Relaxed structures: ZrTi3C2

In ZrTi3C2, one C atom in 12 (next to 6 Ti) was replaced by N or P. All runs used one cell of 36 atoms, in which the atoms and the lattice relaxed.

ZrTi3C2 (P-3m1), relaxed in HSE06:
{"group": "P-3m1", "cell": {"a": 6.209, "c": 5.088}, "sites": [["C", "1a", 0, 0, 0], ["C", "3e", 0, 0.5, 0], ["Ti", "6i", 0.1682, 0.3364, 0.22], ["Zr", "2d", "1/3", "2/3", 0.7307]]}

ZrTi3C2 (P-3m1), relaxed in HISS:
{"group": "P-3m1", "cell": {"a": 6.19, "c": 5.084}, "sites": [["C", "1a", 0, 0, 0], ["C", "3e", 0, 0.5, 0], ["Ti", "6i", 0.1691, 0.3382, 0.2191], ["Zr", "2d", "1/3", "2/3", 0.7272]]}

N substituting for C (next to 6 Ti) in ZrTi3C2 (P-3m1), 1 in 12, relaxed in r2SCAN:
{"group": "R-3", "cell": {"a": 10.791, "c": 15.253}, "sites": [["C", "6c", 0, 0, 0.3329], ["C", "9e", 0, 0.5, 0], ["C", "18f", 0.0009, 0.5004, 0.6664], ["N", "3a", 0, 0, 0], ["Ti", "18f", 0.0001, 0.832, 0.7415], ["Ti", "18f", 0.0003, 0.834, 0.0735], ["Ti", "18f", 0.0004, 0.1682, 0.593], ["Zr", "18f", 0.0001, 0.3332, 0.4239]]}

N substituting for C (next to 6 Ti) in ZrTi3C2 (P-3m1), 1 in 12, relaxed in PBEsol:
{"group": "R-3", "cell": {"a": 10.69, "c": 15.124}, "sites": [["C", "6c", 0, 0, 0.3329], ["C", "9e", 0, 0.5, 0], ["C", "18f", 0.0007, 0.5002, 0.6664], ["N", "3a", 0, 0, 0], ["Ti", "18f", 0.0001, 0.8325, 0.7419], ["Ti", "18f", 0.0003, 0.8346, 0.0738], ["Ti", "18f", 0.0004, 0.1677, 0.5925], ["Zr", "18f", 0.0001, 0.3335, 0.0903]]}

N substituting for C (next to 6 Ti) in ZrTi3C2 (P-3m1), 1 in 12, relaxed in r2SCAN+D3(BJ)-ATM:
{"group": "R-3", "cell": {"a": 10.749, "c": 15.179}, "sites": [["C", "6c", 0, 0, 0.3329], ["C", "9e", 0, 0.5, 0], ["C", "18f", 0.0009, 0.5004, 0.6664], ["N", "3a", 0, 0, 0], ["Ti", "18f", 0.0001, 0.832, 0.7421], ["Ti", "18f", 0.0003, 0.834, 0.074], ["Ti", "18f", 0.0004, 0.1682, 0.5925], ["Zr", "18f", 0.0001, 0.3332, 0.4244]]}

N substituting for C (next to 6 Ti) in ZrTi3C2 (P-3m1), 1 in 12, relaxed in HSE06:
{"group": "R-3", "cell": {"a": 10.726, "c": 15.235}, "sites": [["C", "6c", 0, 0, 0.3329], ["C", "9e", 0, 0.5, 0], ["C", "18f", 0.001, 0.5004, 0.6664], ["N", "3a", 0, 0, 0], ["Ti", "18f", 0.0001, 0.8311, 0.7409], ["Ti", "18f", 0.0003, 0.833, 0.0729], ["Ti", "18f", 0.0003, 0.1689, 0.5935], ["Zr", "18f", 0, 0.6669, 0.5759]]}

N substituting for C (next to 6 Ti) in ZrTi3C2 (P-3m1), 1 in 12, relaxed in HISS:
{"group": "R-3", "cell": {"a": 10.695, "c": 15.236}, "sites": [["C", "6c", 0, 0, 0.3328], ["C", "9e", 0, 0.5, 0], ["C", "18f", 0.0013, 0.5006, 0.6664], ["N", "3a", 0, 0, 0], ["Ti", "18f", 0.0002, 0.8301, 0.7406], ["Ti", "18f", 0.0003, 0.832, 0.0725], ["Ti", "18f", 0.0004, 0.1699, 0.594], ["Zr", "18f", 0.0001, 0.667, 0.5747]]}

P substituting for C (next to 6 Ti) in ZrTi3C2 (P-3m1), 1 in 12, relaxed in r2SCAN:
{"group": "R-3", "cell": {"a": 10.915, "c": 15.364}, "sites": [["C", "6c", 0, 0, 0.3335], ["C", "9e", 0, 0.5, 0], ["C", "18f", 0.0048, 0.5016, 0.3329], ["P", "3a", 0, 0, 0], ["Ti", "18f", 0.0013, 0.187, 0.9225], ["Ti", "18f", 0.0016, 0.1678, 0.2611], ["Ti", "18f", 0.0027, 0.8333, 0.4074], ["Zr", "18f", 0.0005, 0.3349, 0.7567]]}

P substituting for C (next to 6 Ti) in ZrTi3C2 (P-3m1), 1 in 12, relaxed in PBEsol:
{"group": "R-3", "cell": {"a": 10.809, "c": 15.234}, "sites": [["C", "6c", 0, 0, 0.3337], ["C", "9e", 0, 0.5, 0], ["C", "18f", 0.0049, 0.5016, 0.333], ["P", "3a", 0, 0, 0], ["Ti", "18f", 0.0013, 0.1867, 0.922], ["Ti", "18f", 0.0017, 0.1672, 0.2604], ["Ti", "18f", 0.0028, 0.8341, 0.4077], ["Zr", "18f", 0.0005, 0.335, 0.7563]]}

P substituting for C (next to 6 Ti) in ZrTi3C2 (P-3m1), 1 in 12, relaxed in r2SCAN+D3(BJ)-ATM:
{"group": "R-3", "cell": {"a": 10.873, "c": 15.29}, "sites": [["C", "6c", 0, 0, 0.3335], ["C", "9e", 0, 0.5, 0], ["C", "18f", 0.0049, 0.5016, 0.3329], ["P", "3a", 0, 0, 0], ["Ti", "18f", 0.0012, 0.1867, 0.922], ["Ti", "18f", 0.0017, 0.1676, 0.2607], ["Ti", "18f", 0.0028, 0.8334, 0.4079], ["Zr", "18f", 0.0007, 0.3351, 0.7571]]}

P substituting for C (next to 6 Ti) in ZrTi3C2 (P-3m1), 1 in 12, relaxed in HSE06:
{"group": "R-3", "cell": {"a": 10.855, "c": 15.343}, "sites": [["C", "6c", 0, 0, 0.3333], ["C", "9e", 0, 0.5, 0], ["C", "18f", 0.005, 0.5016, 0.333], ["P", "3a", 0, 0, 0], ["Ti", "18f", 0.0012, 0.1878, 0.9232], ["Ti", "18f", 0.0017, 0.1686, 0.2619], ["Ti", "18f", 0.0026, 0.8323, 0.4069], ["Zr", "18f", 0.0007, 0.3351, 0.7571]]}

P substituting for C (next to 6 Ti) in ZrTi3C2 (P-3m1), 1 in 12, relaxed in HISS:
{"group": "R-3", "cell": {"a": 10.825, "c": 15.341}, "sites": [["C", "6c", 0, 0, 0.3332], ["C", "9e", 0, 0.5, 0], ["C", "18f", 0.0051, 0.5018, 0.3331], ["P", "3a", 0, 0, 0], ["Ti", "18f", 0.0009, 0.1878, 0.9237], ["Ti", "18f", 0.0017, 0.1691, 0.2622], ["Ti", "18f", 0.0024, 0.8318, 0.4066], ["Zr", "18f", 0.0006, 0.3349, 0.7578]]}
